Relaxed structures: SiC

In SiC, one C atom in 16 (site 2 of 2) was replaced by B or P. All runs used one cell of 32 atoms, in which the atoms and the lattice relaxed.

B substituting for C (site 2 of 2) in SiC (P63mc), 1 in 16, relaxed in r2SCAN (VASP):
{"group": "P3m1", "cell": {"a": 6.171, "c": 10.159}, "sites": [["B", "1a", 0, 0, 0.504], ["C", "1a", 0, 0, 0.0011], ["C", "1b", "1/3", "2/3", 0.7499], ["C", "1c", "2/3", "1/3", 0.2491], ["C", "3d", 0.0002, 0.5001, 0.0007], ["C", "3d", 0.1681, 0.3362, 0.2477], ["C", "3d", 0.336, 0.168, 0.753], ["C", "3d", 0.5005, 0.0011, 0.5008], ["Si", "1a", 0, 0, 0.1879], ["Si", "1a", 0, 0, 0.6937], ["Si", "1b", "1/3", "2/3", 0.9378], ["Si", "1c", "2/3", "1/3", 0.4365], ["Si", "3d", 0.0001, 0.5001, 0.186], ["Si", "3d", 0.1698, 0.3396, 0.4337], ["Si", "3d", 0.3345, 0.1673, 0.9387], ["Si", "3d", 0.5003, 0.0006, 0.6887]]}

B substituting for C (site 2 of 2) in SiC (P63mc), 1 in 16, relaxed in PBEsol+D3 (GPAW):
{"group": "P3m1", "cell": {"a": 6.168, "c": 10.155}, "sites": [["B", "1a", 0, 0, 0.5039], ["C", "1a", 0, 0, 0.0011], ["C", "1b", "1/3", "2/3", 0.7499], ["C", "1c", "2/3", "1/3", 0.2492], ["C", "3d", 0.0003, 0.5001, 0.0007], ["C", "3d", 0.168, 0.3361, 0.2478], ["C", "3d", 0.3361, 0.168, 0.7529], ["C", "3d", 0.5005, 0.001, 0.5009], ["Si", "1a", 0, 0, 0.188], ["Si", "1a", 0, 0, 0.6937], ["Si", "1b", "1/3", "2/3", 0.9377], ["Si", "1c", "2/3", "1/3", 0.4365], ["Si", "3d", 0.0001, 0.5, 0.186], ["Si", "3d", 0.1697, 0.3395, 0.4338], ["Si", "3d", 0.3345, 0.1672, 0.9387], ["Si", "3d", 0.5003, 0.0006, 0.6886]]}

B substituting for C (site 2 of 2) in SiC (P63mc), 1 in 16, relaxed in rSCAN (VASP):
{"group": "P3m1", "cell": {"a": 6.162, "c": 10.143}, "sites": [["B", "1a", 0, 0, 0.504], ["C", "1a", 0, 0, 0.0011], ["C", "1b", "1/3", "2/3", 0.7499], ["C", "1c", "2/3", "1/3", 0.2491], ["C", "3d", 0.0002, 0.5001, 0.0007], ["C", "3d", 0.1681, 0.3362, 0.2477], ["C", "3d", 0.336, 0.168, 0.753], ["C", "3d", 0.5005, 0.0011, 0.5008], ["Si", "1a", 0, 0, 0.1879], ["Si", "1a", 0, 0, 0.6936], ["Si", "1b", "1/3", "2/3", 0.9378], ["Si", "1c", "2/3", "1/3", 0.4365], ["Si", "3d", 0.0001, 0.5001, 0.186], ["Si", "3d", 0.1698, 0.3396, 0.4337], ["Si", "3d", 0.3345, 0.1673, 0.9387], ["Si", "3d", 0.5003, 0.0006, 0.6887]]}

P substituting for C (site 2 of 2) in SiC (P63mc), 1 in 16, relaxed in r2SCAN (VASP):
{"group": "P3m1", "cell": {"a": 6.228, "c": 10.211}, "sites": [["C", "1a", 0, 0, 0.0009], ["C", "1b", "1/3", "2/3", 0.7496], ["C", "1c", "2/3", "1/3", 0.2495], ["C", "3d", 0.0001, 0.5001, 0.0002], ["C", "3d", 0.1685, 0.3371, 0.245], ["C", "3d", 0.337, 0.1685, 0.7546], ["C", "3d", 0.5029, 0.0058, 0.5026], ["P", "1a", 0, 0, 0.4986], ["Si", "1a", 0, 0, 0.1879], ["Si", "1a", 0, 0, 0.711], ["Si", "1b", "1/3", "2/3", 0.9373], ["Si", "1c", "2/3", "1/3", 0.4383], ["Si", "3d", 0.1897, 0.3793, 0.4283], ["Si", "3d", 0.3352, 0.1676, 0.9405], ["Si", "3d", 0.5005, 0.0009, 0.1848], ["Si", "3d", 0.5006, 0.0012, 0.6889]]}

P substituting for C (site 2 of 2) in SiC (P63mc), 1 in 16, relaxed in PBEsol+D3 (GPAW):
{"group": "P3m1", "cell": {"a": 6.227, "c": 10.194}, "sites": [["C", "1a", 0, 0, 0.0007], ["C", "1b", "1/3", "2/3", 0.7495], ["C", "1c", "2/3", "1/3", 0.2495], ["C", "3d", 0.0003, 0.5002, 0.0001], ["C", "3d", 0.1684, 0.3369, 0.245], ["C", "3d", 0.3376, 0.1688, 0.7544], ["C", "3d", 0.5027, 0.0054, 0.5023], ["P", "1a", 0, 0, 0.4992], ["Si", "1a", 0, 0, 0.1882], ["Si", "1a", 0, 0, 0.7125], ["Si", "1b", "1/3", "2/3", 0.9374], ["Si", "1c", "2/3", "1/3", 0.4379], ["Si", "3d", 0.189, 0.378, 0.4282], ["Si", "3d", 0.3354, 0.1677, 0.9406], ["Si", "3d", 0.5005, 0.0011, 0.6888], ["Si", "3d", 0.5006, 0.0011, 0.185]]}

P substituting for C (site 2 of 2) in SiC (P63mc), 1 in 16, relaxed in rSCAN (VASP):
{"group": "P3m1", "cell": {"a": 6.219, "c": 10.195}, "sites": [["C", "1a", 0, 0, 0.0009], ["C", "1b", "1/3", "2/3", 0.7496], ["C", "1c", "2/3", "1/3", 0.2495], ["C", "3d", 0.0001, 0.5, 0.0002], ["C", "3d", 0.1685, 0.3371, 0.245], ["C", "3d", 0.337, 0.1685, 0.7546], ["C", "3d", 0.5029, 0.0057, 0.5026], ["P", "1a", 0, 0, 0.4986], ["Si", "1a", 0, 0, 0.188], ["Si", "1a", 0, 0, 0.7112], ["Si", "1b", "1/3", "2/3", 0.9374], ["Si", "1c", "2/3", "1/3", 0.4383], ["Si", "3d", 0.1897, 0.3794, 0.4282], ["Si", "3d", 0.3352, 0.1676, 0.9405], ["Si", "3d", 0.5005, 0.0009, 0.1849], ["Si", "3d", 0.5006, 0.0012, 0.6889]]}
